Relaxed structures: Sc2Se2Te

In a sheet of Sc2Se2Te, one Te atom in 7 was replaced by As or Bi. All runs used one cell of 35 atoms, in which the atoms and the in-plane lattice relaxed.

As substituting for Te in a sheet of Sc2Se2Te, 1 in 7, relaxed in PBEsol (VASP):
35
Lattice="-1.9508 10.1367 0 -7.8032 -6.7578 0 0 0 20.1444" pbc="T T F"
Se -5.852 -1.126 6.784
Se -3.818 2.201 6.848
Se -5.939 5.585 6.848
Se -1.948 5.73 6.848
Se -7.81 -4.519 6.852
Se -1.935 -1.125 6.852
Se -7.812 2.265 6.852
Sc -3.902 4.505 8.015
Sc -3.906 -2.276 8.059
Sc -7.821 -2.237 8.059
Sc -5.83 1.134 8.059
Sc -1.86 1.068 8.239
Sc -7.899 4.455 8.239
Sc -1.946 7.992 8.239
Te -5.838 -3.334 10.076
Te -7.772 -0.035 10.076
Te -3.948 -0.01 10.076
As 0 0 10.072
Te -5.806 3.388 10.068
Te -1.982 3.414 10.068
Te -3.916 6.713 10.068
Sc -7.808 -4.613 11.905
Sc -1.855 -1.076 11.905
Sc -7.894 2.311 11.905
Sc -5.852 -1.126 12.129
Sc -3.924 2.245 12.085
Sc -1.933 5.616 12.085
Sc -5.848 5.655 12.085
Se -7.806 -2.351 13.297
Se -3.815 -2.206 13.297
Se -1.942 1.114 13.292
Se -5.936 1.178 13.297
Se -7.819 4.504 13.292
Se -1.944 7.898 13.292
Se -3.902 4.505 13.36

Bi substituting for Te in a sheet of Sc2Se2Te, 1 in 7, spin-polarized, relaxed in PBEsol (VASP):
35
Lattice="-1.96 10.1846 0 -7.8401 -6.7897 0 0 0 20.1444" pbc="T T F"
Se -7.841 -4.492 6.785
Se -5.88 -1.132 6.828
Se -1.99 -1.149 6.785
Se -7.81 2.247 6.785
Se -3.93 2.281 6.819
Se -1.97 5.641 6.819
Se -5.86 5.658 6.819
Sc -1.944 1.122 8.045
Sc -7.856 4.517 8.045
Sc -1.96 7.94 8.045
Sc -7.848 -2.252 8.094
Sc -3.926 -2.276 8.094
Sc -5.866 1.133 8.094
Sc -3.92 4.526 8.117
Te -5.9 -3.422 10.069
Te -7.853 0.031 10.069
Te -3.887 -0.004 10.069
Bi 0 0 10.072
Te -5.913 3.399 10.075
Te -1.947 3.364 10.075
Te -3.9 6.817 10.075
Sc -5.88 -1.132 12.027
Sc -7.84 -4.545 12.1
Sc -1.944 -1.123 12.1
Sc -7.856 2.273 12.1
Sc -3.934 2.262 12.05
Sc -1.952 5.647 12.05
Sc -5.874 5.671 12.05
Se -3.94 -2.263 13.326
Se -7.83 -2.246 13.326
Se -5.87 1.114 13.326
Se -3.92 4.526 13.316
Se -1.99 1.148 13.359
Se -7.811 4.544 13.359
Se -1.96 7.887 13.359
